Crystal record: LuNaSSe (I41md)

LuNaSSe was derived from LuAgSSe (I41md; itself made from LuAgS2 by substitution) by replacing Ag by Na.

r2SCAN: meta-GGA DFT (our DFT code), gave the structure
HSE06@PBE: hybrid DFT (GPAW), at the r2SCAN geometry
PBE: plane-wave DFT (our DFT code), relaxed for itself
PET-MAD-S 1.6: machine-learned potential, relaxed for itself

Computing times, on virtual CPUs of a shared Intel Xeon (Granite Rapids) server
Method | k-points | One run
r2SCAN (our DFT code) | 7×7×7 | 1.9 min on 2 CPUs
r2SCAN (VASP) | 7×7×7 | not given
PBE (our DFT code) | 7×7×7 | 2.4 min on 1 CPU
HSE06@PBE (GPAW) | 4×4×4 | not given
PET-MAD-S 1.6 | n/a | under 1 s on 1 CPU
One run is the wall time to compute the 8-atom cell from scratch, at fixed geometry with those k-points, plus any analysis of its bands, orbitals and charges, which differs between methods.

The formation energy's elemental references include the S8 molecule.

Property | r2SCAN | HSE06@PBE | PBE | PET-MAD-S 1.6
Band gap (eV) | 2.32 | 2.91 | 1.97 | n/a
Formation energy (eV/atom) | −1.970 | n/a | −1.680 | −1.973
Volume per atom (Å³) | 22.54 | n/a | 23.05 | 22.41
Bulk modulus (GPa) | n/a | n/a | n/a | 54
Harmonic-mean electron mass (m_e) | 0.370 | n/a | 0.373 | n/a
Harmonic-mean hole mass (m_e) | 0.54 | n/a | 0.53 | n/a

In r2SCAN the gap is direct; the valence edge is mainly Se p and S p; the conduction edge is mainly Lu d.

At 0 K, PET-MAD-S 1.6 finds no imaginary vibration in a supercell of 64 atoms.

{"space_group": "I41md (No. 109)", "abc_angstrom": [5.58, 5.58, 11.579], "angles": [90, 90, 90], "sites": [["S", "4a", 0, 0, 0.0146], ["Se", "4a", 0, 0, 0.4841], ["Na", "4a", 0, 0, 0.7581], ["Lu", "4a", 0, 0, 0.2431]]}

Na has 3 S at 2.79 to 2.97 and 3 Se at 2.80 to 3.17 Å; Lu has 3 S at 2.65 to 2.80 and 3 Se at 2.79 Å.